Relaxed structures: Cu3AsS3Se

The S and Se atoms of Cu3AsS3Se were arranged in different patterns on the sites that they share. All patterns used one cell of 16 atoms with 8 of these sites, and the atoms and the lattice relaxed.

Cu3AsS3Se (Cm), relaxed in PBEsol (Quantum ESPRESSO):
{"group": "Cm", "cell": {"a": 7.525, "b": 7.466, "c": 6.468, "beta": 125.28}, "sites": [["As", "2a", 0.4856, 0, 0.0078], ["Cu", "2a", 0.497, 0.5, 0.9973], ["Cu", "4b", 0.001, 0.2641, 0.5234], ["S", "2a", 0.3633, 0, 0.2624], ["S", "4b", 0.3649, 0.2523, 0.7521], ["Se", "2a", 0.3797, 0.5, 0.2715]]}

Cu3AsS3Se (Aem2), relaxed in PBEsol (Quantum ESPRESSO):
{"group": "Aem2", "cell": {"a": 7.529, "b": 7.463, "c": 10.562}, "sites": [["As", "4c", 0.2564, 0.25, 0.2738], ["Cu", "4a", 0, 0, 0.0062], ["Cu", "4b", 0.5, 0, 0.0258], ["Cu", "4c", 0.2645, 0.25, 0.7793], ["S", "4c", 0.4976, 0.25, 0.6454], ["S", "8d", 0.2564, 0.0023, 0.9017], ["Se", "4c", 0.0098, 0.25, 0.6432]]}

Cu3AsS3Se (Amm2), relaxed in PBEsol (Quantum ESPRESSO):
{"group": "Amm2", "cell": {"a": 7.471, "b": 7.527, "c": 10.555}, "sites": [["As", "2a", 0, 0, 0.5117], ["As", "2b", 0.5, 0, 0.0203], ["Cu", "2a", 0, 0, 0.0133], ["Cu", "2b", 0.5, 0, 0.5294], ["Cu", "8f", 0.2363, 0.2489, 0.2583], ["S", "4c", 0.2422, 0, 0.1428], ["S", "4c", 0.2472, 0, 0.6445], ["S", "4d", 0, 0.2448, 0.8882], ["Se", "4e", 0.5, 0.2423, 0.3844]]}

Cu3AsS3Se (Ama2), relaxed in PBEsol (Quantum ESPRESSO):
{"group": "Ama2", "cell": {"a": 7.459, "b": 7.537, "c": 10.56}, "sites": [["As", "4b", 0.25, 0.2526, 0.2655], ["Cu", "4a", 0, 0, 0.5164], ["Cu", "4a", 0, 0, 0.9998], ["Cu", "4b", 0.25, 0.2334, 0.7718], ["S", "4b", 0.25, 0.0021, 0.637], ["S", "8c", 0.0021, 0.2536, 0.8937], ["Se", "4b", 0.25, 0.4888, 0.636]]}
